Hexagonal NaZn3Al from first principles

NaZn3Al was built from NaPt3B (P6/mmm) by replacing B by Al, then replacing Pt by Zn.

VASP relaxed the cell in r2SCAN, with PBE PAW potentials (Na_pv, Al, Zn), a 450 eV cutoff, Gaussian smearing of 0.1 eV. A copy was also relaxed with PBE (GPAW) and the machine-learned potential PET-MAD-S 1.6.

Computing times, on virtual CPUs of a shared server
Method | k-points | One run
r2SCAN (VASP) | 7×7×5 | not given
PBE (GPAW) | 7×7×5 | 1.9 min on 2 CPUs
PET-MAD-S 1.6 | n/a | under 1 s on 1 CPU
One run is the wall time to compute the 10-atom cell from scratch, at fixed geometry with those k-points, plus any analysis of its bands, orbitals and charges, which differs between methods.

The density of states is a broadened average over interpolated bands, and can be 20% or more from the value at the Fermi level itself. In a related crystal, the density of states at E_F still moved on a denser k-mesh.

The crystal is hexagonal (P6/mmm). Its primitive cell in fractional coordinates:
a, b, c = 5.515, 5.515, 6.635 Å; α, β, γ = 90°, 90°, 120°
Al 0.6667 0.3333 0.5
Al 0.3333 0.6667 0.5
Na 0 0 0.5
Na 0 0 0
Zn 0.5 0.5 0.8119
Zn 0 0.5 0.8119
Zn 0.5 0 0.8119
Zn 0 0.5 0.1881
Zn 0.5 0.5 0.1881
Zn 0.5 0 0.1881

At 0 K, PET-MAD-S 1.6 finds no imaginary vibration in a supercell of 80 atoms. In r2SCAN it is unstable against its elements.

Formation energy (eV/atom): r2SCAN gives 0.037, PBE gives 0.045, PET-MAD-S 1.6 gives −0.014
Volume per atom (Å³): r2SCAN gives 17.48, PBE gives 18.29, PET-MAD-S 1.6 gives 17.26
Bulk modulus (GPa): PET-MAD-S 1.6 gives 57
Density of states at E_F (states/eV per atom): r2SCAN gives 0.30, PBE gives 0.35

It has no band gap in r2SCAN, and the states at the Fermi level are mainly Zn p and Zn s.